Trigonal AgInSn from first principles

AgInSn was derived from AgAuSn (R-3m) by replacing Au by In.

How was it computed?
The DFT code relaxed the cell in r2SCAN, with the DFT code's soft PAW datasets, plane waves to 500 eV, Gaussian smearing of 0.1 eV. A copy was also relaxed with PBEsol.

Computing times, on virtual CPUs of a shared Intel Xeon server
Method | k-points | One run
r2SCAN | 9×9×9 | 2.7 min on 1 CPU
PBEsol | 9×9×9 | 2.1 min on 1 CPU
r2SCAN+SOC | 9×9×9 | 2.5 min on 2 CPUs
HSE06 | 7×7×7 | 72 s on 8 CPUs
One run is the wall time to compute the 6-atom cell from scratch, at fixed geometry with those k-points, plus any analysis of its bands, orbitals and charges, which differs between methods.

A machine-learned potential finds that this structure, once disturbed, distorts and gains at least 17 meV per atom. The plasma energy is the unscreened one, from the bands' slopes on the Fermi surface, which was sampled on a fine grid of its own, and not on the k-mesh. It is not the plasmon's energy, which is shifted by transitions between bands. Among metals that have been measured, Drude fits to optical data mostly come within 10% of such values for simple and noble metals. They are up to about 40% lower for transition metals and their compounds, and lower still for strongly correlated ones. The mean over directions is a root mean square. The product ρλ of resistivity and mean free path follows from the Fermi surface alone, which was sampled on a fine grid of its own, and not on the k-mesh. It assumes one mean free path λ for all electrons, and gives neither ρ nor λ by itself. The smaller it is, the less resistivity a thin film's or wire's surfaces add. As a guide to real films it is rough: among metals that have been measured, fits to resistivity against thickness match it for some, and are larger for most, at times tenfold. The mean over directions is a harmonic one.

Where are the atoms?
The crystal is trigonal (R-3m). Its primitive cell in extended XYZ format, in Å:
6
Lattice="2.2716 3.9345 0 -2.2716 3.9345 0 0 -2.623 8.2637" pbc="T T T"
Ag 0 0 0
Ag 0 2.623 4.132
Sn 0 0 7.122
Sn 0 5.246 1.142
In 0 0 3.019
In 0 5.246 5.244

What does the calculation predict?
Property | Method and value
Formation energy (eV/atom) | r2SCAN gives 0.093, PBEsol gives 0.037
Volume per atom (Å³) | r2SCAN gives 24.62, PBEsol gives 23.86
Drude plasma energy (mean over directions), in eV | r2SCAN gives 7.08, PBEsol gives 7.09
Resistivity times mean free path, ρλ (mean over directions), in 10⁻¹⁶ Ω m² | r2SCAN gives 11.3, PBEsol gives 11.0

It has no band gap in r2SCAN. It has none in HSE06 either.

What is known of its stability?
At 0 K, PBEsol finds almost no stiffness against one strain. In r2SCAN it is unstable against its elements.